Relaxed structures: Fe3O4

Biaxial strain was applied to Fe3O4 in the (110) plane. Positive strain is tensile. The atoms and the rest of the lattice relaxed, so that the only stress is the imposed one.

Fe3O4 (Fd-3m), -1.6% biaxial strain in the (110) plane, spin-polarized, not the ground state, relaxed in PBEsol (VASP):
{"group": "Imma", "cell": {"a": 5.61, "b": 5.837, "c": 7.934}, "sites": [["Fe", "4a", 0, 0, 0], ["Fe", "4d", 0.25, 0.25, 0.75], ["Fe", "4e", 0, 0.25, 0.3706], ["O", "8h", 0, 0.0248, 0.7592], ["O", "8i", 0.2238, 0.25, 0.9919]]}

Fe3O4 (Fd-3m), -0.8% biaxial strain in the (110) plane, spin-polarized, not the ground state, relaxed in PBEsol (VASP):
{"group": "Imma", "cell": {"a": 5.656, "b": 5.772, "c": 7.998}, "sites": [["Fe", "4a", 0, 0, 0], ["Fe", "4d", 0.25, 0.25, 0.75], ["Fe", "4e", 0, 0.25, 0.3728], ["O", "8h", 0, 0.024, 0.7604], ["O", "8i", 0.2254, 0.25, 0.9902]]}

Fe3O4 (Fd-3m), +0.8% biaxial strain in the (110) plane, spin-polarized, not the ground state, relaxed in PBEsol (VASP):
{"group": "Imma", "cell": {"a": 5.638, "b": 5.747, "c": 8.127}, "sites": [["Fe", "4a", 0, 0, 0], ["Fe", "4d", 0.25, 0.25, 0.75], ["Fe", "4e", 0, 0.25, 0.373], ["O", "8h", 0, 0.0219, 0.763], ["O", "8i", 0.2278, 0.25, 0.9876]]}

Fe3O4 (Fd-3m), +1.6% biaxial strain in the (110) plane, spin-polarized, not the ground state, relaxed in PBEsol (VASP):
{"group": "Imma", "cell": {"a": 5.58, "b": 5.793, "c": 8.192}, "sites": [["Fe", "4a", 0, 0, 0], ["Fe", "4d", 0.25, 0.25, 0.75], ["Fe", "4e", 0, 0.25, 0.3712], ["O", "8h", 0, 0.0212, 0.7643], ["O", "8i", 0.2285, 0.25, 0.9867]]}

Fe3O4 (Fd-3m), +1.6% biaxial strain in the (110) plane, other dimensions held, spin-polarized, not the ground state, relaxed in PBEsol (VASP):
{"group": "Imma", "cell": {"a": 5.701, "b": 5.793, "c": 8.192}, "sites": [["Fe", "4a", 0, 0, 0], ["Fe", "4d", 0.25, 0.25, 0.75], ["Fe", "4e", 0, 0.25, 0.3734], ["O", "8h", 0, 0.023, 0.7631], ["O", "8i", 0.2268, 0.25, 0.9874]]}
